Computed properties of BeZnSi2Sb2P2 (C2)

BeZnSi2Sb2P2 was built from BeZnSi2P4 (I-4) by replacing 50% of the P by Sb in an ordered pattern.

How was it computed?
The geometry is from PBEsol (420 eV cutoff) under symmetry constraints. Values from the hybrid HSE06 and the machine-learned potential PET-OMat-S follow a separate relaxation.

Computing times, on virtual CPUs of a shared AMD EPYC server
Method | k-points | One run
PBEsol | 7×7×7 | 79 s on 1 CPU
r2SCAN | 7×7×7 | 68 s on 1 CPU
LC-ωPBE | 3×3×3 | 92 s on 1 CPU
HSE06 | 3×3×3 | 53 s on 1 CPU
PET-OMat-S | n/a | under 1 s on 1 CPU
One run is the wall time to compute the 8-atom cell from scratch, at fixed geometry with those k-points, plus any analysis of its bands, orbitals and charges, which differs between methods. Semilocal runs correct the energies, forces and stresses of LC-ωPBE and HSE06 for a coarse k-mesh, and a single run's time leaves them out.

Spin-orbit coupling is left out of the properties listed below, though the crystal holds Sb. The formation energy's elemental references include orthorhombic P. The HSE06 k-mesh is coarse, which can put its gap about 0.05 eV off.

What does the calculation predict?
Property | Method and value
Band gap (eV) | PBEsol gives 0.33, HSE06 gives 0.97
Formation energy (eV/atom) | PBEsol gives −0.058, HSE06 gives −0.127, PET-OMat-S gives −0.067
Volume per atom (Å³) | PBEsol gives 21.29, HSE06 gives 21.60, PET-OMat-S gives 22.07
Bulk modulus (GPa) | PBEsol gives 74, PET-OMat-S gives 67

In PBEsol the gap is direct. LC-ωPBE typically makes a semiconductor's gap 4.5 eV too wide. The hybrid LC-ωPBE in a DFT program disagrees on the band gap, giving 5.12 eV.

What is known of its stability?
At 0 K, PBEsol finds no imaginary vibration at the zone centre. Its PBEsol energy of mixing from BeZnSi2P4 and BeZnSi2Sb4 in the I-4 structure is +75 meV/atom.

Where are the atoms?
The crystal is monoclinic (C2). Its primitive cell in POSCAR format:
BeZnSi2Sb2P2
1.0
-2.7756 2.7474 5.5453
2.7756 -2.7474 5.5453
2.7941 2.7659 -5.5453
Be Si P Sb Zn
1 2 2 2 1
Direct
0.9807 0.9807 0
0.4886 0.4886 0
0.7625 0.2625 0.5
0.6423 0.1357 0.0189
0.1168 0.6235 0.9811
0.887 0.8821 0.5304
0.3517 0.3567 0.4696
0.2702 0.7702 0.5